Relaxed structures: Zn3S2Se

In Zn3S2Se, one S atom in 8 (site 1 of 2) was replaced by P or As. All runs used one cell of 24 atoms, in which the atoms and the lattice relaxed.

Zn3S2Se (P21), relaxed in PBEsol (VASP):
{"group": "P2_1", "cell": {"a": 5.455, "b": 5.453, "c": 8.61, "beta": 108.46}, "sites": [["S", "2a", 0.2511, 0.7501, 0.5023], ["S", "2a", 0.4156, 0.2499, 0.8311], ["Se", "2a", 0.0853, 0.25, 0.1705], ["Zn", "2a", 0.0868, 0.0114, 0.6607], ["Zn", "2a", 0.2646, 0.4999, 0.9999], ["Zn", "2a", 0.4264, 0.9888, 0.3394]]}

P substituting for S (site 1 of 2) in Zn3S2Se (P21), 1 in 8, spin-polarized, relaxed in PBEsol (VASP):
24
Lattice="5.4027 -0.0011 5.4086 -5.406 0.0014 5.412 2.704 -8.3139 -0.0011" pbc="T T T"
Se 2.705 -6.876 1.352
S -0.003 -4.162 1.372
Zn 1.376 -2.799 2.65
Zn 1.277 -8.298 2.7
Zn 4.13 -5.464 2.793
S 0 -6.909 4.058
P 5.405 -6.919 4.054
S -2.693 -4.149 4.061
S 2.692 -4.12 4.054
Se -0.01 -1.402 4.064
Zn 1.325 -5.497 5.347
Zn 6.676 -5.473 5.327
Zn -1.28 -8.306 5.411
Zn 1.474 -0.021 5.398
Zn -1.389 -2.823 5.453
Zn 4.017 -2.821 5.475
S 0.002 -4.162 6.742
S -2.707 -1.417 6.742
Se 2.7 -6.921 6.761
S 2.704 -1.416 6.784
Zn 1.394 -2.844 8.059
Zn -1.474 -0.027 8.136
Zn 4.082 -5.505 8.169
Se 0.007 -1.431 9.462

As substituting for S (site 1 of 2) in Zn3S2Se (P21), 1 in 8, spin-polarized, relaxed in PBEsol (VASP):
24
Lattice="5.4146 -0.0015 5.425 -5.4189 0.002 5.4293 2.7111 -8.353 -0.0015" pbc="T T T"
Se 2.714 -6.912 1.354
S -0.008 -4.168 1.392
Zn 1.278 -8.33 2.71
Zn 1.373 -2.796 2.664
Zn 4.103 -5.435 2.762
As 5.415 -6.958 4.064
S 0.001 -6.941 4.071
S -2.686 -4.173 4.069
S 2.684 -4.123 4.07
Se -0.02 -1.402 4.071
Zn -1.281 -8.346 5.421
Zn 1.325 -5.521 5.36
Zn 6.724 -5.451 5.387
Zn -1.389 -2.835 5.451
Zn 4.024 -2.833 5.493
Zn 1.44 -0.071 5.469
S 0.007 -4.166 6.747
S -2.719 -1.44 6.743
Se 2.704 -6.947 6.783
S 2.717 -1.438 6.826
Zn 1.402 -2.872 8.092
Zn -1.44 -0.085 8.117
Zn 4.097 -5.536 8.196
Se 0.018 -1.454 9.495
